Relaxed structures: TiWPtAl3

In TiWPtAl3, every Pt atom was replaced by Ru, Rh or Ir. Each began in the structure of TiWPtAl3, and the atoms and the lattice relaxed within its symmetry.

TiWPtAl3 (Amm2), relaxed in PBEsol (our DFT code):
{"group": "Amm2", "cell": {"a": 4.177, "b": 3.638, "c": 11.769}, "sites": [["Al", "2a", 0, 0, 0.5033], ["Al", "2b", 0.5, 0, 0.0021], ["Al", "2b", 0.5, 0, 0.3215], ["Pt", "2b", 0.5, 0, 0.6626], ["Ti", "2a", 0, 0, 0.1679], ["W", "2a", 0, 0, 0.8426]]}

TiWPtAl3 (Amm2), relaxed in GAM (VASP):
{"group": "Amm2", "cell": {"a": 4.168, "b": 3.652, "c": 11.845}, "sites": [["Al", "2a", 0, 0, 0.5025], ["Al", "2b", 0.5, 0, 0.3262], ["Al", "2b", 0.5, 0, 0.9997], ["Pt", "2b", 0.5, 0, 0.6642], ["Ti", "2a", 0, 0, 0.1653], ["W", "2a", 0, 0, 0.8421]]}

TiWPtAl3 (Amm2), relaxed in HSE06 (our DFT code):
{"group": "Amm2", "cell": {"a": 4.207, "b": 3.608, "c": 11.851}, "sites": [["Al", "2a", 0, 0, 0.5032], ["Al", "2b", 0.5, 0, 0.0014], ["Al", "2b", 0.5, 0, 0.321], ["Pt", "2b", 0.5, 0, 0.6618], ["Ti", "2a", 0, 0, 0.169], ["W", "2a", 0, 0, 0.8436]]}

TiWRuAl3 (Amm2), relaxed in PBEsol (our DFT code):
{"group": "Amm2", "cell": {"a": 4.273, "b": 3.244, "c": 12.658}, "sites": [["Al", "2a", 0, 0, 0.5057], ["Al", "2b", 0.5, 0, 0.0004], ["Al", "2b", 0.5, 0, 0.3185], ["Ru", "2b", 0.5, 0, 0.6577], ["Ti", "2a", 0, 0, 0.1752], ["W", "2a", 0, 0, 0.8425]]}

TiWRuAl3 (Amm2), relaxed in GAM (VASP):
{"group": "Amm2", "cell": {"a": 4.289, "b": 3.234, "c": 12.702}, "sites": [["Al", "2a", 0, 0, 0.5059], ["Al", "2b", 0.5, 0, 0.3213], ["Al", "2b", 0.5, 0, 0.9981], ["Ru", "2b", 0.5, 0, 0.6595], ["Ti", "2a", 0, 0, 0.1728], ["W", "2a", 0, 0, 0.8424]]}

TiWRuAl3 (Amm2), relaxed in HSE06 (our DFT code):
{"group": "Amm2", "cell": {"a": 4.332, "b": 3.197, "c": 12.737}, "sites": [["Al", "2a", 0, 0, 0.5052], ["Al", "2b", 0.5, 0, 0.0012], ["Al", "2b", 0.5, 0, 0.317], ["Ru", "2b", 0.5, 0, 0.6577], ["Ti", "2a", 0, 0, 0.1762], ["W", "2a", 0, 0, 0.8427]]}

TiWRhAl3 (Amm2), relaxed in PBEsol (our DFT code):
{"group": "Amm2", "cell": {"a": 4.18, "b": 3.458, "c": 12.192}, "sites": [["Al", "2a", 0, 0, 0.5044], ["Al", "2b", 0.5, 0, 0.0026], ["Al", "2b", 0.5, 0, 0.3198], ["Rh", "2b", 0.5, 0, 0.6596], ["Ti", "2a", 0, 0, 0.1714], ["W", "2a", 0, 0, 0.8422]]}

TiWRhAl3 (Amm2), relaxed in GAM (VASP):
{"group": "Amm2", "cell": {"a": 4.183, "b": 3.463, "c": 12.266}, "sites": [["Al", "2a", 0, 0, 0.5038], ["Al", "2b", 0.5, 0, 0.3239], ["Al", "2b", 0.5, 0, 0.9998], ["Rh", "2b", 0.5, 0, 0.6613], ["Ti", "2a", 0, 0, 0.1691], ["W", "2a", 0, 0, 0.8421]]}

TiWRhAl3 (Amm2), relaxed in HSE06 (our DFT code):
{"group": "Amm2", "cell": {"a": 4.228, "b": 3.41, "c": 12.292}, "sites": [["Al", "2a", 0, 0, 0.5042], ["Al", "2b", 0.5, 0, 0.0024], ["Al", "2b", 0.5, 0, 0.319], ["Rh", "2b", 0.5, 0, 0.6588], ["Ti", "2a", 0, 0, 0.1729], ["W", "2a", 0, 0, 0.8427]]}

TiWIrAl3 (Amm2), relaxed in PBEsol (our DFT code):
{"group": "Amm2", "cell": {"a": 4.158, "b": 3.502, "c": 12.112}, "sites": [["Al", "2a", 0, 0, 0.5043], ["Al", "2b", 0.5, 0, 0.0024], ["Al", "2b", 0.5, 0, 0.3208], ["Ir", "2b", 0.5, 0, 0.6601], ["Ti", "2a", 0, 0, 0.1699], ["W", "2a", 0, 0, 0.8425]]}

TiWIrAl3 (Amm2), relaxed in GAM (VASP):
{"group": "Amm2", "cell": {"a": 4.163, "b": 3.498, "c": 12.159}, "sites": [["Al", "2a", 0, 0, 0.5038], ["Al", "2b", 0.5, 0, 0], ["Al", "2b", 0.5, 0, 0.3248], ["Ir", "2b", 0.5, 0, 0.662], ["Ti", "2a", 0, 0, 0.1676], ["W", "2a", 0, 0, 0.8418]]}

TiWIrAl3 (Amm2), relaxed in HSE06 (our DFT code):
{"group": "Amm2", "cell": {"a": 4.216, "b": 3.442, "c": 12.208}, "sites": [["Al", "2a", 0, 0, 0.5041], ["Al", "2b", 0.5, 0, 0.0019], ["Al", "2b", 0.5, 0, 0.3202], ["Ir", "2b", 0.5, 0, 0.6595], ["Ti", "2a", 0, 0, 0.1714], ["W", "2a", 0, 0, 0.8429]]}
